CaCr7O12 (Im-3)

The starting structure is that of SrMn7O12 (Im-3), with Mn replaced by Cr, and Sr replaced by Ca.

Method
VASP relaxed the atoms and the lattice in PBE+U, with PBE PAW potentials (O, Ca_pv, Cr_pv), a 520 eV cutoff, Gaussian smearing of 0.05 eV, U = 3.7 eV on Cr d and 4×4×4 k-points along the computed cell's own vectors. r2SCAN was run once at that geometry, with no U, from the same starting spins. Its potential for Cr has the 3p shell in the core. The spins are collinear and spin–orbit coupling is left out, so no moment has an orbital part. An atom's moment is the part within a sphere round it, so the atoms' moments needn't add up to the cell's. In a test, such moments on V to Ni lay typically 0.2 to 0.4 μB from measured ordered moments. In a test, a search of spin orders like the one below ended with antiparallel spins for three in four known antiferromagnets, and with parallel ones for seven in eight ferromagnets.

Computing times, on virtual CPUs of a shared Intel Xeon server
Method | k-points | Work | Runs | Total CPU time
PBE+U (VASP) | 4×4×4 | 1 cell of 20 atoms, relaxed | 5 | 2.7 h
r2SCAN (VASP) | 4×4×4 | 1 cell of 20 atoms, fixed geometry | 1 | 21 min
A total includes any relaxation, mostly from another method's geometry, and further runs for band edges, spin states, other properties or references, whose cells and meshes can differ.

A machine-learned potential finds that the relaxed structure, once disturbed, distorts and gains about 30 meV per atom or more. In a metal, r2SCAN tends to overstate moments. The PBE+U formation energy is against the pure elements, each relaxed by the same method but with no U on Cr. It includes the fitted corrections of Wang et al. (2021) that the Materials Project uses: −0.687 eV for each O and −1.999 eV for each Cr. In a test on known compounds, such values lay typically 0.05 eV per atom from measured enthalpies, and over 0.18 in one case of ten. It doesn't show whether the crystal is stable against other compounds.

Structure
The crystal is cubic, Im-3 (No. 204), with a = 7.471 Å. These and the sites are of the conventional cell, and the computed one has 20 atoms.

Element | Site | Position | Spin moment in PBE+U (μB) | Spin moment in r2SCAN (μB)
O | 24g | 0, 0.3099, 0.1825 | −0.09 | −0.05
Ca | 2a | 0, 0, 0 | 0.01 | 0.01
Cr | 8c | 1/4, 1/4, 1/4 | 2.83 | 2.73
Cr | 6b | 0, 0, 1/2 | 3.06 | 3.03

Results
Property | Method and value
Net spin moment of the 20-atom cell | PBE+U gives 20.00 μB, r2SCAN gives 20.00 μB
Formation energy | PBE+U gives −2.279 eV/atom
Volume | PBE+U gives 10.43 Å³ per atom

In PBE+U the state given has parallel spins, and no gap or one of under 0.1 eV. Its spins started with sizes of 4 μB on Cr. The crystal was first relaxed from a start with parallel spins, and two other patterns of signs were then tried at that geometry. The first state is the one given. The nearest other had antiparallel spins that don't cancel, with a net moment of 2.00 μB for this cell, and lay 43 meV per atom of Cr above it. An order that wasn't tried may lie lower. The relaxation kept the symmetry of the atoms and their starting spins. Any distortions of under 0.02 Å were then averaged out.